Relaxed structures: NbNiSi

In NbNiSi, a fraction x of the Si atoms was replaced by Ge. Every composition used one cell of 12 atoms with 4 of these sites, and the atoms and the lattice relaxed.

NbNiSi (P4/nmm), relaxed in TM (VASP):
{"group": "P4/nmm", "origin": 2, "cell": {"a": 3.541, "c": 6.403}, "sites": [["Nb", "2c", 0.25, 0.25, 0.6409], ["Ni", "2a", 0.25, 0.75, 0], ["Si", "2c", 0.25, 0.25, 0.2289]]}

NbNiSi (P4/nmm), relaxed in HSE06 (our DFT code):
{"group": "P4/nmm", "origin": 2, "cell": {"a": 3.534, "c": 6.416}, "sites": [["Nb", "2c", 0.25, 0.25, 0.6375], ["Ni", "2a", 0.25, 0.75, 0], ["Si", "2c", 0.25, 0.25, 0.2264]]}

Nb4Ni4Si3Ge (I4mm), relaxed in PBEsol (our DFT code):
{"group": "I4mm", "cell": {"a": 5.025, "c": 12.829}, "sites": [["Ge", "2a", 0, 0, 0.1327], ["Nb", "2a", 0, 0, 0.4307], ["Nb", "2a", 0, 0, 0.9261], ["Nb", "4b", 0, 0.5, 0.0691], ["Ni", "8c", 0.2482, 0.2482, 0.7517], ["Si", "2a", 0, 0, 0.6363], ["Si", "4b", 0, 0.5, 0.3645]]}

Nb2Ni2SiGe (Imma), relaxed in PBEsol (our DFT code):
{"group": "Imma", "cell": {"a": 5.048, "b": 5.055, "c": 12.866}, "sites": [["Ge", "4e", 0, 0.25, 0.3677], ["Nb", "4e", 0, 0.25, 0.0684], ["Nb", "4e", 0, 0.25, 0.5735], ["Ni", "8g", 0.25, 0.0041, 0.75], ["Si", "4e", 0, 0.25, 0.864]]}

Nb2Ni2SiGe (Imma), relaxed in LDA (VASP):
{"group": "Imma", "cell": {"a": 5.018, "b": 5.024, "c": 12.768}, "sites": [["Ge", "4e", 0, 0.25, 0.3674], ["Nb", "4e", 0, 0.25, 0.0685], ["Nb", "4e", 0, 0.25, 0.5737], ["Ni", "8g", 0.25, 0.0039, 0.75], ["Si", "4e", 0, 0.25, 0.8636]]}

Nb2Ni2SiGe (Imma), relaxed in TM (VASP):
{"group": "Imma", "cell": {"a": 5.056, "b": 5.06, "c": 12.898}, "sites": [["Ge", "4e", 0, 0.25, 0.3677], ["Nb", "4e", 0, 0.25, 0.0688], ["Nb", "4e", 0, 0.25, 0.5736], ["Ni", "8g", 0.25, 0.0043, 0.75], ["Si", "4e", 0, 0.25, 0.8642]]}

Nb2Ni2SiGe (Imma), relaxed in HSE06 (our DFT code):
{"group": "Imma", "cell": {"a": 5.039, "b": 5.065, "c": 12.928}, "sites": [["Ge", "4e", 0, 0.25, 0.3667], ["Nb", "4e", 0, 0.25, 0.0665], ["Nb", "4e", 0, 0.25, 0.5728], ["Ni", "8g", 0.25, 0.0048, 0.75], ["Si", "4e", 0, 0.25, 0.8625]]}

Nb4Ni4SiGe3 (I4mm), relaxed in PBEsol (our DFT code):
{"group": "I4mm", "cell": {"a": 5.074, "c": 12.918}, "sites": [["Ge", "2a", 0, 0, 0.132], ["Ge", "4b", 0, 0.5, 0.3671], ["Nb", "2a", 0, 0, 0.4328], ["Nb", "2a", 0, 0, 0.9272], ["Nb", "4b", 0, 0.5, 0.0727], ["Ni", "8c", 0.2477, 0.2477, 0.7482], ["Si", "2a", 0, 0, 0.6357]]}

NbNiGe (P4/nmm), relaxed in TM (VASP):
{"group": "P4/nmm", "origin": 2, "cell": {"a": 3.612, "c": 6.493}, "sites": [["Ge", "2c", 0.25, 0.25, 0.2361], ["Nb", "2c", 0.25, 0.25, 0.6449], ["Ni", "2a", 0.25, 0.75, 0]]}

NbNiGe (P4/nmm), relaxed in HSE06 (our DFT code):
{"group": "P4/nmm", "origin": 2, "cell": {"a": 3.612, "c": 6.499}, "sites": [["Ge", "2c", 0.25, 0.25, 0.2333], ["Nb", "2c", 0.25, 0.25, 0.6426], ["Ni", "2a", 0.25, 0.75, 0]]}
